Computed properties of RuCo2Al (P4/mmm)

RuCo2Al was modelled from RuIr2Al (P4/mmm; itself made from IrAl by substitution) by replacing Ir by Co.

We optimised the atoms and lattice with plane-wave PBEsol in VASP, keeping the symmetry. For comparison we relaxed it with the machine-learned potential MACE-MPA-0.

Computing times, on virtual CPUs of a shared server
Method | k-points | One run
PBEsol (VASP) | 14×14×5 | 50 s on 1 CPU
revTPSS (VASP) | 14×14×5 | 3.4 min on 1 CPU
MACE-MPA-0 | n/a | under 1 s on 1 CPU
One run is the wall time to compute the 4-atom cell from scratch, at fixed geometry with those k-points, plus any analysis of its bands, orbitals and charges, which differs between methods.

The properties listed below are for a state with no moment on Co. The plasma energy is the unscreened one, from the bands' slopes on the Fermi surface, which was sampled on a fine grid of its own, and not on the k-mesh. It is not the plasmon's energy, which is shifted by transitions between bands. Among metals that have been measured, Drude fits to optical data mostly come within 10% of such values for simple and noble metals. They are up to about 40% lower for transition metals and their compounds, and lower still for strongly correlated ones. The mean over directions is a root mean square. The product ρλ of resistivity and mean free path follows from the Fermi surface alone, which was sampled on a fine grid of its own, and not on the k-mesh. It assumes one mean free path λ for all electrons, and gives neither ρ nor λ by itself. The smaller it is, the less resistivity a thin film's or wire's surfaces add. As a guide to real films it is rough: among metals that have been measured, fits to resistivity against thickness match it for some, and are larger for most, at times tenfold. The mean over directions is a harmonic one, and can be far from the value in any one direction: here the values in the basal plane and along c differ by a factor of up to 1.7.

The crystal is tetragonal (P4/mmm). Its primitive cell in extended XYZ format, in Å:
4
Lattice="2.6075 0 0 0 2.6075 0 0 0 6.7886" pbc="T T T"
Al 0 0 0
Ru 0 0 3.394
Co 1.304 1.304 1.678
Co 1.304 1.304 5.111

Method | Formation energy (eV/atom) | Volume per atom (Å³) | Drude plasma energy (mean over directions), in eV | Resistivity times mean free path, ρλ (mean over directions), in 10⁻¹⁶ Ω m²
PBEsol | −0.183 | 11.54 | 5.72 | 6.15
MACE-MPA-0 | −0.161 | 11.97 | n/a | n/a

It has no band gap in PBEsol, and the states at the Fermi level are mainly Co d and Ru d.

At 0 K, PBEsol finds no imaginary vibration at the zone centre.